Relaxed structures: V3GaC

In V3GaC, a fraction x of the C atoms was replaced by N. Every composition used one cell of 10 atoms with 2 of these sites, and the atoms and the lattice relaxed.

V3GaC (Cmcm), relaxed in PBEsol (VASP):
{"group": "Cmcm", "cell": {"a": 2.954, "b": 10.109, "c": 7.918}, "sites": [["C", "4a", 0, 0, 0], ["Ga", "4c", 0, 0.2538, 0.25], ["V", "4c", 0, 0.0389, 0.75], ["V", "8f", 0, 0.372, 0.54]]}

V6Ga2CN (C2/m), relaxed in PBEsol (VASP):
{"group": "C2/m", "cell": {"a": 10.125, "b": 2.938, "c": 7.871, "beta": 90.29}, "sites": [["C", "2c", 0, 0, 0.5], ["Ga", "4i", 0.2447, 0.5, 0.2487], ["N", "2a", 0, 0, 0], ["V", "4i", 0.0363, 0, 0.2483], ["V", "4i", 0.1258, 0.5, 0.9589], ["V", "4i", 0.1287, 0.5, 0.5403]]}
